Relaxed structures: MoSi2

The amount of V in MoSi2 was varied, by putting it in place of one Mo atom in cells of 27 and 18 atoms. In each cell the atoms and the lattice relaxed.

V substituting for Mo in MoSi2 (P6222), 11.1% V, relaxed in r2SCAN (VASP):
27
Lattice="-6.8817 3.9706 -0.0001 6.884 3.9745 0 2.2931 -3.9718 -6.5338" pbc="T T T"
Mo 3.441 -1.983 -5.443
Si 1.132 -0.665 -5.408
Si 5.714 -0.645 -5.446
Si -1.122 0.648 -5.443
Si 3.466 0.652 -5.45
Si 8.044 0.665 -5.411
Mo 1.151 1.986 -5.447
Mo 5.733 1.986 -5.447
Si 3.414 3.325 -5.45
V 1.147 -1.986 -3.267
Si -1.098 -0.665 -3.264
Si 3.448 -0.657 -3.267
Si 1.123 0.622 -3.27
Si 5.73 0.661 -3.267
Mo -1.147 1.986 -3.267
Mo 3.442 1.987 -3.267
Si 1.171 3.355 -3.27
Si 3.396 4.635 -3.264
Si -0.002 1.293 -1.084
Si -2.291 2.674 -1.084
Si 2.295 2.678 -1.091
Mo -4.586 3.97 -1.091
Mo -0.002 3.971 -1.087
Mo 4.591 3.977 -1.087
Si -2.29 5.27 -1.088
Si 2.285 5.287 -1.126
Si 0.009 6.632 -1.123

V substituting for Mo in MoSi2 (P6222), 11.1% V, relaxed in PBE (GPAW):
27
Lattice="-6.9283 3.9974 0 6.9305 4.0013 0 2.3086 -3.9987 -6.572" pbc="T T T"
Mo 3.465 -1.997 -5.474
Si 5.754 -0.651 -5.478
Si -1.131 0.653 -5.475
Si 3.488 0.658 -5.482
Mo 1.16 2 -5.48
Mo 5.771 1.999 -5.479
Si 3.439 3.347 -5.481
Si 1.141 -0.67 -5.442
Si 8.098 0.669 -5.445
V 1.154 -2 -3.286
Si -1.11 -0.669 -3.282
Si 3.472 -0.661 -3.286
Si 1.132 0.63 -3.29
Si 5.768 0.665 -3.286
Mo -1.155 1.999 -3.286
Mo 3.465 2 -3.286
Si 1.177 3.373 -3.29
Si 3.423 4.666 -3.282
Si -0.002 1.304 -1.091
Si -2.306 2.691 -1.09
Si 2.311 2.694 -1.097
Mo -4.616 3.998 -1.098
Mo -0.003 3.997 -1.093
Mo 4.622 4.004 -1.092
Si -2.307 5.307 -1.094
Si 2.301 5.323 -1.13
Si 0.009 6.677 -1.127

V substituting for Mo in MoSi2 (P6222), 16.7% V, spin-polarized, relaxed in r2SCAN (VASP):
{"group": "C222", "cell": {"a": 4.586, "b": 7.956, "c": 13.023}, "sites": [["Mo", "2c", 0, 0.5, 0.5], ["Mo", "4k", 0.25, 0.25, 0.1655], ["Mo", "4k", 0.25, 0.25, 0.6677], ["Si", "4g", 0, 0.1609, 0], ["Si", "4h", 0, 0.1638, 0.5], ["Si", "8l", 0.2455, 0.0811, 0.3319], ["Si", "8l", 0.2472, 0.0816, 0.8371], ["V", "2b", 0, 0.5, 0]]}

V substituting for Mo in MoSi2 (P6222), 16.7% V, spin-polarized, relaxed in PBE (GPAW):
{"group": "C222", "cell": {"a": 4.618, "b": 8.01, "c": 13.098}, "sites": [["Mo", "2c", 0, 0.5, 0.5], ["Mo", "4k", 0.25, 0.25, 0.1658], ["Mo", "4k", 0.25, 0.25, 0.6675], ["Si", "4g", 0, 0.1615, 0], ["Si", "4h", 0, 0.1639, 0.5], ["Si", "8l", 0.2456, 0.0812, 0.332], ["Si", "8l", 0.2474, 0.0817, 0.8368], ["V", "2b", 0, 0.5, 0]]}
